Relaxed structures: Ga4P2AsSb

Biaxial strain was applied to Ga4P2AsSb in the (100) plane. Positive strain is tensile. Indices refer to the conventional cell of the ordered crystal (Pmm2). On the tetragonal axes of the simpler crystal in which As and Sb aren't told apart, (100) is of the type {100}. The atoms and the rest of the lattice relaxed, so that the only stress is the imposed one.

Ga4P2AsSb (Pmm2), relaxed in PBE (VASP):
{"group": "Pmm2", "cell": {"a": 4.059, "b": 8.123, "c": 5.735}, "sites": [["As", "1d", 0.5, 0.5, 0.9992], ["Ga", "1a", 0, 0, 0.2856], ["Ga", "1b", 0, 0.5, 0.2509], ["Ga", "2h", 0.5, 0.2627, 0.7322], ["P", "2g", 0, 0.2575, 0.4998], ["Sb", "1c", 0.5, 0, 0.0002]]}

Ga4P2AsSb (Pmm2), -2% biaxial strain in the (100) plane, relaxed in PBE (VASP):
{"group": "Pmm2", "cell": {"a": 4.104, "b": 7.961, "c": 5.62}, "sites": [["As", "1d", 0.5, 0.5, 0.002], ["Ga", "1a", 0, 0, 0.2843], ["Ga", "1b", 0, 0.5, 0.2487], ["Ga", "2h", 0.5, 0.263, 0.7296], ["P", "2g", 0, 0.2579, 0.5017], ["Sb", "1c", 0.5, 0, 0.0024]]}

Ga4P2AsSb (Pmm2), -1% biaxial strain in the (100) plane, relaxed in PBE (VASP):
{"group": "Pmm2", "cell": {"a": 4.08, "b": 8.042, "c": 5.678}, "sites": [["As", "1d", 0.5, 0.5, 0.0005], ["Ga", "1a", 0, 0, 0.285], ["Ga", "1b", 0, 0.5, 0.2498], ["Ga", "2h", 0.5, 0.2628, 0.731], ["P", "2g", 0, 0.2577, 0.5007], ["Sb", "1c", 0.5, 0, 0.0013]]}

Ga4P2AsSb (Pmm2), +1% biaxial strain in the (100) plane, relaxed in PBE (VASP):
{"group": "Pmm2", "cell": {"a": 4.04, "b": 8.205, "c": 5.792}, "sites": [["As", "1d", 0.5, 0.5, 0.998], ["Ga", "1a", 0, 0, 0.2863], ["Ga", "1b", 0, 0.5, 0.2517], ["Ga", "2h", 0.5, 0.2625, 0.7333], ["P", "2g", 0, 0.2574, 0.499], ["Sb", "1c", 0.5, 0, 0.9993]]}

Ga4P2AsSb (Pmm2), +2% biaxial strain in the (100) plane, relaxed in PBE (VASP):
{"group": "Pmm2", "cell": {"a": 4.022, "b": 8.286, "c": 5.85}, "sites": [["As", "1d", 0.5, 0.5, 0.997], ["Ga", "1a", 0, 0, 0.2876], ["Ga", "1b", 0, 0.5, 0.2523], ["Ga", "2h", 0.5, 0.2626, 0.7342], ["P", "2g", 0, 0.2573, 0.4984], ["Sb", "1c", 0.5, 0, 0.9981]]}

Ga4P2AsSb (Pmm2), +2% biaxial strain in the (100) plane, other dimensions held, relaxed in PBE (VASP):
{"group": "Pmm2", "cell": {"a": 4.059, "b": 8.286, "c": 5.85}, "sites": [["As", "1d", 0.5, 0.5, 0.9975], ["Ga", "1a", 0, 0, 0.2868], ["Ga", "1b", 0, 0.5, 0.2518], ["Ga", "2h", 0.5, 0.2626, 0.7337], ["P", "2g", 0, 0.2573, 0.4989], ["Sb", "1c", 0.5, 0, 0.9988]]}
